Relaxed structures: RuHf2NbO8

In RuHf2NbO8, one Hf atom in 4 (site 2 of 2) was replaced by In or La. All runs used one cell of 24 atoms, in which the atoms and the lattice relaxed.

RuHf2NbO8 (Cmm2), spin-polarized, relaxed in PBE (VASP):
{"group": "Cmm2", "cell": {"a": 6.796, "b": 6.812, "c": 6.278}, "sites": [["Hf", "2a", 0, 0, 0.9951], ["Hf", "2b", 0, 0.5, 0.7491], ["Nb", "2a", 0, 0, 0.487], ["O", "4d", 0.1924, 0, 0.7428], ["O", "4d", 0.1981, 0, 0.2643], ["O", "4e", 0, 0.2959, 0.4981], ["O", "4e", 0, 0.3029, 0.0027], ["Ru", "2b", 0, 0.5, 0.253]]}

In substituting for Hf (site 2 of 2) in RuHf2NbO8 (Cmm2), 1 in 4, spin-polarized, relaxed in PBE (VASP):
24
Lattice="6.7982 0 0 0 -6.8132 0 -3.3991 3.4066 -6.3077" pbc="T T T"
Hf 0 0 -6.298
Hf 0 -3.407 -4.73
O -1.299 0 -4.684
O 1.299 0 -4.684
Hf 3.399 0 -4.719
O -2.062 -3.407 -4.581
O 2.062 -3.407 -4.581
O 0 -4.787 -3.116
Nb 3.399 -3.407 -3.128
O 0 -2.026 -3.116
O 3.399 -1.389 -3.128
Nb 0 0 -3.079
O 3.399 1.389 -3.128
O 1.421 0 -1.761
O 5.378 0 -1.761
Ru 0 -3.407 -1.592
O 2.048 -3.407 -1.631
O 4.75 -3.407 -1.631
Ru 3.399 0 -1.61
O 3.399 -5.486 -0.028
O 0 -4.697 -0.023
O 0 -2.116 -0.023
O 3.399 -1.327 -0.028
In 0 0 -0.019

La substituting for Hf (site 2 of 2) in RuHf2NbO8 (Cmm2), 1 in 4, spin-polarized, relaxed in PBE (VASP):
24
Lattice="6.7995 0 0 0 -6.9111 0 -3.3998 3.4555 -6.4611" pbc="T T T"
Hf 0 0 -6.455
Hf 0 -3.456 -4.8
O -1.302 0 -4.85
O 1.302 0 -4.85
Hf 3.4 0 -4.787
O -2.041 -3.456 -4.524
O 2.041 -3.456 -4.524
O 0 -4.854 -3.197
O 0 -2.057 -3.197
O 3.4 -1.412 -3.238
Nb 0 0 -3.24
O 3.4 1.412 -3.238
Nb 3.4 -3.456 -3.125
O 1.432 0 -1.962
O 5.368 0 -1.962
Ru 3.4 0 -1.69
Ru 0 -3.456 -1.625
O 2.058 -3.456 -1.621
O 4.741 -3.456 -1.621
O 3.4 -5.592 -0.003
O 0 -4.653 -0.047
O 0 -2.258 -0.047
O 3.4 -1.319 -0.003
La 0 0 -0.004
